Relaxed structures: CsO3Br

In CsO3Br, one Br atom in 9 was replaced by S, Cl or Se. All runs used one cell of 45 atoms, in which the atoms and the lattice relaxed.

S substituting for Br in CsO3Br (R3m), 1 in 9, spin-polarized, relaxed in HSE06:
{"group": "R3", "cell": {"a": 11.375, "c": 25.712}, "sites": [["Br", "3a", 0, 0, 0.1777], ["Br", "3a", 0, 0, 0.5111], ["Br", "9b", 0.0011, 0.3335, 0.6222], ["Br", "9b", 0.0054, 0.6717, 0.0666], ["Cs", "3a", 0, 0, 0.0056], ["Cs", "3a", 0, 0, 0.335], ["Cs", "3a", 0, 0, 0.6717], ["Cs", "9b", 0.002, 0.6686, 0.2235], ["Cs", "9b", 0.007, 0.3397, 0.4471], ["O", "9b", 0.0015, 0.4667, 0.6475], ["O", "9b", 0.002, 0.1332, 0.5372], ["O", "9b", 0.0056, 0.8038, 0.093], ["O", "9b", 0.1248, 0.0004, 0.872], ["O", "9b", 0.1269, 0.6671, 0.4261], ["O", "9b", 0.1312, 0.3337, 0.3155], ["O", "9b", 0.1331, 0.0019, 0.2038], ["O", "9b", 0.1337, 0.3345, 0.6484], ["O", "9b", 0.1377, 0.6714, 0.0925], ["S", "3a", 0, 0, 0.8565]]}

S substituting for Br in CsO3Br (R3m), 1 in 9, spin-polarized, relaxed in PBEsol:
{"group": "R3", "cell": {"a": 11.142, "c": 24.805}, "sites": [["Br", "3a", 0, 0, 0.177], ["Br", "3a", 0, 0, 0.5106], ["Br", "9b", 0.0003, 0.3342, 0.2883], ["Br", "9b", 0.0054, 0.6718, 0.066], ["Cs", "3a", 0, 0, 0.003], ["Cs", "3a", 0, 0, 0.3329], ["Cs", "3a", 0, 0, 0.6697], ["Cs", "9b", 0.0017, 0.6683, 0.2215], ["Cs", "9b", 0.0062, 0.3392, 0.445], ["O", "9b", 0.0013, 0.4712, 0.6484], ["O", "9b", 0.0016, 0.1379, 0.5383], ["O", "9b", 0.0055, 0.8088, 0.0938], ["O", "9b", 0.1287, 0.0003, 0.8725], ["O", "9b", 0.1314, 0.667, 0.4271], ["O", "9b", 0.1364, 0.3337, 0.3164], ["O", "9b", 0.1377, 0.0015, 0.2047], ["O", "9b", 0.1382, 0.3342, 0.6492], ["O", "9b", 0.1426, 0.6717, 0.0935], ["S", "3a", 0, 0, 0.8558]]}

S substituting for Br in CsO3Br (R3m), 1 in 9, spin-polarized, relaxed in r2SCAN:
{"group": "R3", "cell": {"a": 11.273, "c": 24.719}, "sites": [["Br", "3a", 0, 0, 0.1771], ["Br", "3a", 0, 0, 0.5108], ["Br", "9b", 0.0002, 0.3342, 0.2882], ["Br", "9b", 0.0045, 0.6708, 0.066], ["Cs", "3a", 0, 0, 0.003], ["Cs", "3a", 0, 0, 0.3329], ["Cs", "3a", 0, 0, 0.6693], ["Cs", "9b", 0.0012, 0.6678, 0.2214], ["Cs", "9b", 0.0057, 0.3387, 0.445], ["O", "9b", 0.0012, 0.1351, 0.5385], ["O", "9b", 0.0014, 0.4687, 0.6485], ["O", "9b", 0.0046, 0.8053, 0.094], ["O", "9b", 0.1263, 0.0002, 0.8721], ["O", "9b", 0.1299, 0.667, 0.4272], ["O", "9b", 0.1338, 0.3338, 0.3164], ["O", "9b", 0.135, 0.0011, 0.2049], ["O", "9b", 0.1358, 0.3343, 0.6492], ["O", "9b", 0.1392, 0.6708, 0.0936], ["S", "3a", 0, 0, 0.8555]]}

Cl substituting for Br in CsO3Br (R3m), 1 in 9, relaxed in HSE06:
{"group": "R3", "cell": {"a": 11.371, "c": 25.691}, "sites": [["Br", "3a", 0, 0, 0.1777], ["Br", "3a", 0, 0, 0.5112], ["Br", "9b", 0.0001, 0.3326, 0.6224], ["Br", "9b", 0.0049, 0.6713, 0.0668], ["Cl", "3a", 0, 0, 0.8507], ["Cs", "3a", 0, 0, 0.0034], ["Cs", "3a", 0, 0, 0.3352], ["Cs", "3a", 0, 0, 0.672], ["Cs", "9b", 0.0008, 0.6674, 0.224], ["Cs", "9b", 0.0056, 0.3387, 0.447], ["O", "9b", 0, 0.4653, 0.6479], ["O", "9b", 0.0004, 0.4659, 0.3154], ["O", "9b", 0.002, 0.1332, 0.5373], ["O", "9b", 0.0051, 0.8036, 0.093], ["O", "9b", 0.1209, 0.0003, 0.8724], ["O", "9b", 0.1272, 0.667, 0.4265], ["O", "9b", 0.1326, 0.3337, 0.3152], ["O", "9b", 0.1331, 0.0018, 0.2038], ["O", "9b", 0.1374, 0.6713, 0.0927]]}

Cl substituting for Br in CsO3Br (R3m), 1 in 9, relaxed in PBEsol:
{"group": "R3", "cell": {"a": 11.139, "c": 24.794}, "sites": [["Br", "3a", 0, 0, 0.1772], ["Br", "3a", 0, 0, 0.5108], ["Br", "9b", 0.0009, 0.3342, 0.2885], ["Br", "9b", 0.0051, 0.6714, 0.0662], ["Cl", "3a", 0, 0, 0.8496], ["Cs", "3a", 0, 0, 0.0016], ["Cs", "3a", 0, 0, 0.3331], ["Cs", "3a", 0, 0, 0.6697], ["Cs", "9b", 0.0005, 0.6671, 0.2218], ["Cs", "9b", 0.0051, 0.3383, 0.4449], ["O", "9b", 0.0001, 0.4701, 0.6489], ["O", "9b", 0.0003, 0.4708, 0.3163], ["O", "9b", 0.0015, 0.1378, 0.5385], ["O", "9b", 0.0051, 0.8084, 0.094], ["O", "9b", 0.1251, 0.0002, 0.8726], ["O", "9b", 0.1319, 0.667, 0.4273], ["O", "9b", 0.1375, 0.3337, 0.3163], ["O", "9b", 0.1377, 0.0014, 0.2049], ["O", "9b", 0.1423, 0.6712, 0.0937]]}

Cl substituting for Br in CsO3Br (R3m), 1 in 9, relaxed in r2SCAN:
{"group": "R3", "cell": {"a": 11.269, "c": 24.695}, "sites": [["Br", "3a", 0, 0, 0.1772], ["Br", "3a", 0, 0, 0.5109], ["Br", "9b", 0.0003, 0.3328, 0.6217], ["Br", "9b", 0.0041, 0.6704, 0.0663], ["Cl", "3a", 0, 0, 0.8492], ["Cs", "3a", 0, 0, 0.0015], ["Cs", "3a", 0, 0, 0.333], ["Cs", "3a", 0, 0, 0.6693], ["Cs", "9b", 0.0001, 0.6667, 0.2217], ["Cs", "9b", 0.0048, 0.338, 0.4449], ["O", "9b", 0.0005, 0.4678, 0.6489], ["O", "9b", 0.0011, 0.1351, 0.5387], ["O", "9b", 0.0042, 0.805, 0.0942], ["O", "9b", 0.123, 0.0002, 0.8722], ["O", "9b", 0.1304, 0.6671, 0.4275], ["O", "9b", 0.1347, 0.3338, 0.3162], ["O", "9b", 0.135, 0.3333, 0.6496], ["O", "9b", 0.135, 0.001, 0.205], ["O", "9b", 0.1388, 0.6704, 0.0938]]}

Se substituting for Br in CsO3Br (R3m), 1 in 9, spin-polarized, relaxed in HSE06:
{"group": "R3", "cell": {"a": 11.396, "c": 25.662}, "sites": [["Br", "3a", 0, 0, 0.1781], ["Br", "3a", 0, 0, 0.5114], ["Br", "9b", 0.0008, 0.3341, 0.6224], ["Br", "9b", 0.0008, 0.6674, 0.0668], ["Cs", "3a", 0, 0, 0.0048], ["Cs", "3a", 0, 0, 0.3356], ["Cs", "3a", 0, 0, 0.6695], ["Cs", "9b", 0.0017, 0.3346, 0.4468], ["Cs", "9b", 0.0018, 0.6685, 0.2242], ["O", "9b", 0, 0.464, 0.9824], ["O", "9b", 0.0002, 0.132, 0.5375], ["O", "9b", 0.0008, 0.7992, 0.0931], ["O", "9b", 0.0014, 0.4666, 0.6482], ["O", "9b", 0.1312, 0.6667, 0.4262], ["O", "9b", 0.132, 0.0001, 0.2043], ["O", "9b", 0.1327, 0.6674, 0.093], ["O", "9b", 0.1333, 0.3347, 0.6484], ["O", "9b", 0.1368, 0.0001, 0.8711], ["Se", "3a", 0, 0, 0.8503]]}

Se substituting for Br in CsO3Br (R3m), 1 in 9, spin-polarized, relaxed in PBEsol:
{"group": "R3", "cell": {"a": 11.159, "c": 24.72}, "sites": [["Br", "3a", 0, 0, 0.1774], ["Br", "3a", 0, 0, 0.5108], ["Br", "9b", 0.0001, 0.6661, 0.7329], ["Br", "9b", 0.0008, 0.3339, 0.6217], ["Cs", "3a", 0, 0, 0.0015], ["Cs", "3a", 0, 0, 0.3333], ["Cs", "3a", 0, 0, 0.6674], ["Cs", "9b", 0.0015, 0.6682, 0.2221], ["Cs", "9b", 0.0015, 0.3346, 0.4447], ["O", "9b", 0.0001, 0.8028, 0.7608], ["O", "9b", 0.0003, 0.137, 0.5385], ["O", "9b", 0.0007, 0.8044, 0.0939], ["O", "9b", 0.0011, 0.4711, 0.6492], ["O", "9b", 0.1358, 0.3334, 0.3164], ["O", "9b", 0.1369, 0.0002, 0.2051], ["O", "9b", 0.1376, 0.6675, 0.0939], ["O", "9b", 0.1379, 0.3343, 0.6494], ["O", "9b", 0.1413, 0.0001, 0.8726], ["Se", "3a", 0, 0, 0.8498]]}

Se substituting for Br in CsO3Br (R3m), 1 in 9, spin-polarized, relaxed in r2SCAN:
{"group": "R3", "cell": {"a": 11.288, "c": 24.687}, "sites": [["Br", "3a", 0, 0, 0.1774], ["Br", "3a", 0, 0, 0.5108], ["Br", "9b", 0.0001, 0.6661, 0.7329], ["Br", "9b", 0.0004, 0.3336, 0.6218], ["Cs", "3a", 0, 0, 0.0015], ["Cs", "3a", 0, 0, 0.3334], ["Cs", "3a", 0, 0, 0.6673], ["Cs", "9b", 0, 0.6651, 0.8887], ["Cs", "9b", 0.0012, 0.3343, 0.4445], ["O", "9b", 0.0001, 0.8003, 0.7607], ["O", "9b", 0.0005, 0.1345, 0.5386], ["O", "9b", 0.0007, 0.8018, 0.0939], ["O", "9b", 0.0009, 0.4684, 0.6492], ["O", "9b", 0.1335, 0.3334, 0.3167], ["O", "9b", 0.1345, 0.0004, 0.2051], ["O", "9b", 0.135, 0.6675, 0.0939], ["O", "9b", 0.1352, 0.3342, 0.6494], ["O", "9b", 0.1387, 0.0001, 0.8723], ["Se", "3a", 0, 0, 0.8498]]}
